Crystal record: Pd12SnBiAs2 (P2/m)

This crystal was modelled from Pd6BiAs (R-3m) by replacing 50% of the Bi by Sn in an ordered pattern.

Method
VASP relaxed the cell in PBEsol, with PBE PAW potentials (As, Pd, Sn_d, Bi_d), a 450 eV cutoff, Gaussian smearing of 0.1 eV. That geometry also served for r2SCAN (VASP).

Computing times, on virtual CPUs of a shared Intel Xeon server
Method | k-points | One run
PBEsol (VASP) | 7×5×5 | 3.4 min on 4 CPUs
r2SCAN (VASP) | 7×5×5 | 2.8 min on 8 CPUs
SCAN+rVV10 (VASP) | 7×5×5 | 3.9 min on 8 CPUs
One run is the wall time to compute the 16-atom cell from scratch, at fixed geometry with those k-points, plus any analysis of its bands, orbitals and charges, which differs between methods.

A machine-learned potential finds that this structure, once disturbed, distorts and gains at least 58 meV per atom. The density of states is a broadened average over interpolated bands, and can be 20% or more from the value at the Fermi level itself.

Structure
The crystal is monoclinic (P2/m). Its primitive cell in fractional coordinates:
a, b, c = 4.469, 7.669, 7.728 Å; α, β, γ = 109.53°, 90°, 90°
As 0.5 0.5 0
As 0 0.5 0.5
Pd 0 0.3922 0.1282
Pd 0.5 0.3997 0.6359
Pd 0 0.6078 0.8718
Pd 0.5 0.6003 0.3641
Pd 0 0.7678 0.2558
Pd 0.5 0.7681 0.7565
Pd 0 0.2322 0.7442
Pd 0.5 0.2319 0.2435
Pd 0.5 0.152 0.8884
Pd 0 0.1543 0.3792
Pd 0.5 0.848 0.1116
Pd 0 0.8457 0.6208
Sn 0 0 0
Bi 0.5 0 0.5

Properties
Formation energy (eV/atom): PBEsol gives −0.288
Volume per atom (Å³): PBEsol gives 15.60
Density of states within 0.4 eV of E_F (states/eV per atom): PBEsol gives 0.58, r2SCAN gives 0.52

It has no band gap in PBEsol, and the states at the Fermi level are mainly Pd d. The machine-learned potential MACE-MPA-0 has no result, as it relaxes the crystal to another structure.